Relaxed structures: ZrN

The outermost plane of Zr on both faces of a (10-10) film of ZrN was replaced by Ti, Nb or Hf. The film has 12 atoms in its cell. They relaxed, at the in-plane lattice that an earlier step gave it.

A (10-10) film of ZrN, about 8 Å thick, relaxed in PBEsol (VASP):
12
Lattice="3.1573 0 0 0 5.4306 0 0 0 20.3045" pbc="T T F"
Zr 0 1.358 6.71
N 1.579 0.006 7.391
N 1.579 2.709 7.391
Zr 0 4.073 8.225
Zr 1.579 1.358 9.276
N 0 0 10.152
N 0 2.715 10.152
Zr 1.579 4.073 11.029
Zr 0 1.358 12.08
N 1.579 2.721 12.913
N 1.579 5.424 12.913
Zr 0 4.073 13.594

A (10-10) film of ZrN, about 8 Å thick, with Ti for the outermost Zr, relaxed in PBEsol (VASP):
12
Lattice="3.1573 0 0 0 5.4306 0 0 0 19.858" pbc="T T F"
Ti 0 1.358 6.683
N 1.579 0.054 7.181
N 1.579 2.662 7.181
Zr 0 4.073 7.969
Zr 1.579 1.358 9.072
N 0 0 9.929
N 0 2.715 9.929
Zr 1.579 4.073 10.786
Zr 0 1.358 11.889
N 1.579 2.769 12.677
N 1.579 5.377 12.677
Ti 0 4.073 13.175

A (10-10) film of ZrN, about 8 Å thick, with Nb for the outermost Zr, relaxed in PBEsol (VASP):
12
Lattice="3.1573 0 0 0 5.4306 0 0 0 19.858" pbc="T T F"
Nb 0 1.358 6.604
N 1.579 0.043 7.171
N 1.579 2.673 7.171
Zr 0 4.073 7.965
Zr 1.579 1.358 9.088
N 0 0 9.929
N 0 2.715 9.929
Zr 1.579 4.073 10.77
Zr 0 1.358 11.893
N 1.579 2.758 12.687
N 1.579 5.388 12.687
Nb 0 4.073 13.254

A (10-10) film of ZrN, about 8 Å thick, with Hf for the outermost Zr, relaxed in PBEsol (VASP):
12
Lattice="3.1573 0 0 0 5.4306 0 0 0 19.858" pbc="T T F"
Hf 0 1.358 6.522
N 1.579 0.013 7.144
N 1.579 2.703 7.144
Zr 0 4.073 7.993
Zr 1.579 1.358 9.061
N 0 0 9.929
N 0 2.715 9.929
Zr 1.579 4.073 10.797
Zr 0 1.358 11.865
N 1.579 2.728 12.714
N 1.579 5.418 12.714
Hf 0 4.073 13.336
